Relaxed structures: HgSe

Superlattices of HgSe and HgTe were built with (0001) interfaces. Each has n planes of Se and then n of Te, and n was varied. Each stands free: its atoms and lattice relaxed, so the two kinds of layer share one in-plane lattice. The two pure crystals are given unstrained, in the same structure.

HgSe (P63mc), relaxed in WC (SIESTA):
{"group": "P6_3mc", "cell": {"a": 4.39, "c": 7.053}, "sites": [["Hg", "2b", "1/3", "2/3", 0.0025], ["Se", "2b", "1/3", "2/3", 0.6216]]}

Hg2TeSe (P3m1), 1 + 1 superlattice, relaxed in r2SCAN (VASP):
{"group": "P3m1", "cell": {"a": 4.515, "c": 7.398}, "sites": [["Hg", "1a", 0, 0, 0.5123], ["Hg", "1c", "2/3", "1/3", 0.9855], ["Se", "1c", "2/3", "1/3", 0.6231], ["Te", "1a", 0, 0, 0.1273]]}

Hg2TeSe (P3m1), 1 + 1 superlattice, relaxed in PBE (VASP):
{"group": "P3m1", "cell": {"a": 4.572, "c": 7.488}, "sites": [["Hg", "1a", 0, 0, 0.5119], ["Hg", "1c", "2/3", "1/3", 0.9861], ["Se", "1c", "2/3", "1/3", 0.6234], ["Te", "1a", 0, 0, 0.1269]]}

Hg2TeSe (P3m1), 1 + 1 superlattice, relaxed in PBE+D3 (ABINIT) (doubtful):
{"group": "P3m1", "cell": {"a": 4.505, "c": 7.344}, "sites": [["Hg", "1a", 0, 0, 0.5144], ["Hg", "1c", "2/3", "1/3", 0.9848], ["Se", "1c", "2/3", "1/3", 0.6215], ["Te", "1a", 0, 0, 0.1276]]}

Hg2TeSe (P3m1), 1 + 1 superlattice, relaxed in WC (SIESTA):
{"group": "P3m1", "cell": {"a": 4.516, "c": 7.29}, "sites": [["Hg", "1a", 0, 0, 0.5154], ["Hg", "1c", "2/3", "1/3", 0.9871], ["Se", "1c", "2/3", "1/3", 0.6202], ["Te", "1a", 0, 0, 0.1256]]}

Hg2TeSe (P3m1), 2 + 2 superlattice, relaxed in r2SCAN (VASP):
{"group": "P3m1", "cell": {"a": 4.516, "c": 14.782}, "sites": [["Hg", "1a", 0, 0, 0.2485], ["Hg", "1a", 0, 0, 0.7507], ["Hg", "1c", "2/3", "1/3", 0.5134], ["Hg", "1c", "2/3", "1/3", 0.9859], ["Se", "1a", 0, 0, 0.5682], ["Se", "1c", "2/3", "1/3", 0.8045], ["Te", "1a", 0, 0, 0.0569], ["Te", "1c", "2/3", "1/3", 0.3202]]}

Hg2TeSe (P3m1), 2 + 2 superlattice, relaxed in PBE (VASP):
{"group": "P3m1", "cell": {"a": 4.571, "c": 14.965}, "sites": [["Hg", "1a", 0, 0, 0.2486], ["Hg", "1a", 0, 0, 0.7505], ["Hg", "1c", "2/3", "1/3", 0.5128], ["Hg", "1c", "2/3", "1/3", 0.9864], ["Se", "1a", 0, 0, 0.5681], ["Se", "1c", "2/3", "1/3", 0.8051], ["Te", "1a", 0, 0, 0.057], ["Te", "1c", "2/3", "1/3", 0.3197]]}

Hg2TeSe (P3m1), 2 + 2 superlattice, relaxed in WC (SIESTA):
{"group": "P3m1", "cell": {"a": 4.519, "c": 14.543}, "sites": [["Hg", "1a", 0, 0, 0.2499], ["Hg", "1a", 0, 0, 0.7518], ["Hg", "1c", "2/3", "1/3", 0.5157], ["Hg", "1c", "2/3", "1/3", 0.9862], ["Se", "1a", 0, 0, 0.5669], ["Se", "1c", "2/3", "1/3", 0.8023], ["Te", "1a", 0, 0, 0.0557], ["Te", "1c", "2/3", "1/3", 0.3197]]}

Hg2TeSe (P3m1), 3 + 3 superlattice, relaxed in r2SCAN (VASP):
{"group": "P3m1", "cell": {"a": 4.514, "c": 22.179}, "sites": [["Hg", "1a", 0, 0, 0.161], ["Hg", "1a", 0, 0, 0.5137], ["Hg", "1a", 0, 0, 0.8291], ["Hg", "1c", "2/3", "1/3", 0.337], ["Hg", "1c", "2/3", "1/3", 0.6718], ["Hg", "1c", "2/3", "1/3", 0.9859], ["Se", "1a", 0, 0, 0.7075], ["Se", "1c", "2/3", "1/3", 0.55], ["Se", "1c", "2/3", "1/3", 0.8651], ["Te", "1a", 0, 0, 0.0334], ["Te", "1a", 0, 0, 0.3847], ["Te", "1c", "2/3", "1/3", 0.2091]]}

Hg2TeSe (P3m1), 3 + 3 superlattice, relaxed in PBE (VASP):
{"group": "P3m1", "cell": {"a": 4.57, "c": 22.457}, "sites": [["Hg", "1a", 0, 0, 0.1612], ["Hg", "1a", 0, 0, 0.5131], ["Hg", "1a", 0, 0, 0.8292], ["Hg", "1c", "2/3", "1/3", 0.3368], ["Hg", "1c", "2/3", "1/3", 0.6715], ["Hg", "1c", "2/3", "1/3", 0.9864], ["Se", "1a", 0, 0, 0.7077], ["Se", "1c", "2/3", "1/3", 0.5497], ["Se", "1c", "2/3", "1/3", 0.8657], ["Te", "1a", 0, 0, 0.0337], ["Te", "1a", 0, 0, 0.3842], ["Te", "1c", "2/3", "1/3", 0.2089]]}

Hg2TeSe (P3m1), 3 + 3 superlattice, relaxed in WC (SIESTA):
{"group": "P3m1", "cell": {"a": 4.519, "c": 21.811}, "sites": [["Hg", "1a", 0, 0, 0.1616], ["Hg", "1a", 0, 0, 0.5158], ["Hg", "1a", 0, 0, 0.8295], ["Hg", "1c", "2/3", "1/3", 0.3383], ["Hg", "1c", "2/3", "1/3", 0.6732], ["Hg", "1c", "2/3", "1/3", 0.9857], ["Se", "1a", 0, 0, 0.7061], ["Se", "1c", "2/3", "1/3", 0.5496], ["Se", "1c", "2/3", "1/3", 0.8631], ["Te", "1a", 0, 0, 0.0321], ["Te", "1a", 0, 0, 0.3848], ["Te", "1c", "2/3", "1/3", 0.2085]]}

Hg2TeSe (P3m1), 4 + 4 superlattice, relaxed in r2SCAN (VASP):
{"group": "P3m1", "cell": {"a": 4.515, "c": 29.553}, "sites": [["Hg", "1a", 0, 0, 0.1173], ["Hg", "1a", 0, 0, 0.3812], ["Hg", "1a", 0, 0, 0.6324], ["Hg", "1a", 0, 0, 0.8684], ["Hg", "1c", "2/3", "1/3", 0.2492], ["Hg", "1c", "2/3", "1/3", 0.5138], ["Hg", "1c", "2/3", "1/3", 0.7504], ["Hg", "1c", "2/3", "1/3", 0.9861], ["Se", "1a", 0, 0, 0.5409], ["Se", "1a", 0, 0, 0.7772], ["Se", "1c", "2/3", "1/3", 0.659], ["Se", "1c", "2/3", "1/3", 0.8954], ["Te", "1a", 0, 0, 0.0216], ["Te", "1a", 0, 0, 0.2851], ["Te", "1c", "2/3", "1/3", 0.1534], ["Te", "1c", "2/3", "1/3", 0.4169]]}

Hg2TeSe (P3m1), 4 + 4 superlattice, relaxed in PBE (VASP):
{"group": "P3m1", "cell": {"a": 4.571, "c": 29.923}, "sites": [["Hg", "1a", 0, 0, 0.1177], ["Hg", "1a", 0, 0, 0.381], ["Hg", "1a", 0, 0, 0.632], ["Hg", "1a", 0, 0, 0.8686], ["Hg", "1c", "2/3", "1/3", 0.2493], ["Hg", "1c", "2/3", "1/3", 0.5132], ["Hg", "1c", "2/3", "1/3", 0.7503], ["Hg", "1c", "2/3", "1/3", 0.9866], ["Se", "1a", 0, 0, 0.5405], ["Se", "1a", 0, 0, 0.7775], ["Se", "1c", "2/3", "1/3", 0.659], ["Se", "1c", "2/3", "1/3", 0.896], ["Te", "1a", 0, 0, 0.022], ["Te", "1a", 0, 0, 0.2849], ["Te", "1c", "2/3", "1/3", 0.1534], ["Te", "1c", "2/3", "1/3", 0.4163]]}

Hg2TeSe (P3m1), 4 + 4 superlattice, relaxed in WC (SIESTA):
{"group": "P3m1", "cell": {"a": 4.52, "c": 29.053}, "sites": [["Hg", "1a", 0, 0, 0.1175], ["Hg", "1a", 0, 0, 0.3825], ["Hg", "1a", 0, 0, 0.6338], ["Hg", "1a", 0, 0, 0.8683], ["Hg", "1c", "2/3", "1/3", 0.2499], ["Hg", "1c", "2/3", "1/3", 0.5157], ["Hg", "1c", "2/3", "1/3", 0.751], ["Hg", "1c", "2/3", "1/3", 0.9856], ["Se", "1a", 0, 0, 0.541], ["Se", "1a", 0, 0, 0.7758], ["Se", "1c", "2/3", "1/3", 0.6583], ["Se", "1c", "2/3", "1/3", 0.8935], ["Te", "1a", 0, 0, 0.0203], ["Te", "1a", 0, 0, 0.285], ["Te", "1c", "2/3", "1/3", 0.1527], ["Te", "1c", "2/3", "1/3", 0.4173]]}

HgTe (P63mc), relaxed in PBE+D3 (ABINIT) (doubtful):
{"group": "P6_3mc", "cell": {"a": 4.629, "c": 7.61}, "sites": [["Hg", "2b", "1/3", "2/3", 0.999], ["Te", "2b", "1/3", "2/3", 0.6251]]}
